Crystal record: Rb3Cr3TeS5 (Cm)

Rb3Cr3TeS5 was derived from RbCrSe2 (R3m) by replacing Se by S, then replacing 16.7% of the S by Te in an ordered pattern.

HSE06: hybrid DFT, gave the structure
r2SCAN: meta-GGA DFT, relaxed for itself
PET-OMat-S: machine-learned potential, relaxed for itself

Computing times, on virtual CPUs of a shared AMD EPYC server
Method | k-points | One run
HSE06 | 3×3×2 | 2.4 min on 2 CPUs
r2SCAN | 5×5×4 | 2.8 min on 2 CPUs
PET-OMat-S | n/a | under 1 s on 1 CPU
PBEsol+DMFT (w2dynamics) | 6×6×4 | not given
One run is the wall time to compute the 12-atom cell from scratch, at fixed geometry with those k-points, plus any analysis of its bands, orbitals and charges, which differs between methods. Semilocal runs correct the energies, forces and stresses of HSE06 for a coarse k-mesh, and a single run's time leaves them out. DMFT's k-points and times are for primitive cells, which can have fewer atoms, and one run covers its bands and all the iterations of its loop.

Spin-orbit coupling is left out of the properties listed below, though the crystal holds Te. The formation energy's elemental references include the S8 molecule. The HSE06 k-mesh is coarse, which can put its gap about 0.05 eV off. Bulk Rb3Cr3TeS5 was computed with parallel spins. At its relaxed geometry under PBEsol, the lower of two antiparallel starts ends about 35 meV per magnetic atom higher, and no other order was tried.

The crystal is monoclinic (Cm). Its primitive cell in fractional coordinates:
a, b, c = 6.486, 6.486, 7.921 Å; α, β, γ = 105.85°, 97.85°, 60°
Cr 0 0.1484 0.496
Cr 0.3481 0.4995 0.4962
Cr 0.6519 0.8476 0.4962
Te 0 0.5637 0.6927
S 0.3332 0.8867 0.6604
S 0.6668 0.2199 0.6604
S 0.6733 0.4453 0.3362
S 0 0.7702 0.3295
S 0.3267 0.1186 0.3362
Rb 0.6377 0.6716 0.0111
Rb 0 0.0312 0.01
Rb 0.3623 0.3094 0.0111

At 0 K, HSE06 finds no imaginary vibration at the zone centre. Its HSE06 energy of mixing from RbCrS2 and RbCrTe2 in the R3m structure is +40 meV/atom.

Property | HSE06 | r2SCAN | PET-OMat-S
Band gap (eV) | 2.08 | 1.59 | n/a
Formation energy (eV/atom) | −1.059 | −1.118 | −0.799
Spin moment per atom (μB) | 0.75 | 0.75 | n/a
Volume per atom (Å³) | 23.14 | 23.17 | 23.46

PBEsol in a DFT program disagrees on the band gap, giving 1.02 eV. Dynamical mean-field theory (PBEsol+DMFT in w2dynamics; U = 4.5 eV and J = 0.7 eV on Cr d; a static U of 3 eV on S p and 2 eV on Te p) describes the paramagnet at 600 K. Such results depend on U and J, and a gap is typically 0.6 eV off. The paramagnet is an insulator, whose states are 57% Cr d just below the gap and 54% just above. It has a gap of about 1.5 eV and unscreened d moments of up to 3.2 μB.